Trigonal W2Ti2STe7 from first principles

This crystal was modelled from W2Mo2STe7 (P3m1; itself made from MoTe2 by substitution) by replacing Mo by Ti.

VASP relaxed the cell in r2SCAN+rVV10, with PBE PAW potentials (S, Ti_sv, Te, W_sv), a 500 eV cutoff, Gaussian smearing of 0.1 eV. That geometry also served for the hybrid HSE06 (VASP) and vdW-DF3-opt2 (Quantum ESPRESSO). A copy was also relaxed with rev-vdW-DF2 (VASP).

Computing times, on virtual CPUs of a shared Intel Xeon server
Method | k-points | One run
r2SCAN+rVV10 (VASP) | 11×11×1 | not given
rev-vdW-DF2 (VASP) | 11×11×1 | not given
vdW-DF3-opt2 (Quantum ESPRESSO) | 11×11×1 | 12 min on 2 CPUs
r2SCAN (VASP) | 11×11×1 | not given
HSE06 (VASP) | 10×10×1 | not given
One run is the wall time to compute the 12-atom cell from scratch, at fixed geometry with those k-points, plus any analysis of its bands, orbitals and charges, which differs between methods. HSE06 (VASP) takes its exact exchange from every second k-point along each axis.

The formation energy's elemental references include the S8 molecule. HSE06 tends to make a metal's bands too wide and its moments too large, so a GGA is often nearer to measurement. vdW-DF3-opt2 is a nonlocal van der Waals functional of the third generation, whose exchange and kernel were fitted together to molecular dimers. The density of states is a broadened average over interpolated bands, and can be 20% or more from the value at the Fermi level itself.

The crystal is trigonal (P3m1). Its primitive cell in fractional coordinates:
a, b, c = 3.581, 3.581, 27.769 Å; α, β, γ = 90°, 90°, 120°
S 0.3333 0.6667 0.4354
Ti 0.3333 0.6667 0.1288
Ti 0.3333 0.6667 0.618
Te 0.3333 0.6667 0.3198
Te 0.6667 0.3333 0.0636
Te 0.6667 0.3333 0.1942
Te 0.3333 0.6667 0.8086
Te 0.6667 0.3333 0.5526
Te 0.6667 0.3333 0.6834
Te 0.3333 0.6667 0.9373
W 0.6667 0.3333 0.3854
W 0.6667 0.3333 0.8729

Method | Formation energy (eV/atom) | Volume per atom (Å³) | Density of states within 0.4 eV of E_F (states/eV per atom)
r2SCAN+rVV10 | −0.441 | 25.70 | 0.33
HSE06 | n/a | n/a | 0.14
rev-vdW-DF2 | n/a | 25.07 | 0.49
vdW-DF3-opt2 | n/a | n/a | 0.45

It has no band gap in r2SCAN+rVV10, and the states at the Fermi level are mainly Ti d and Te p. It has none in HSE06 either.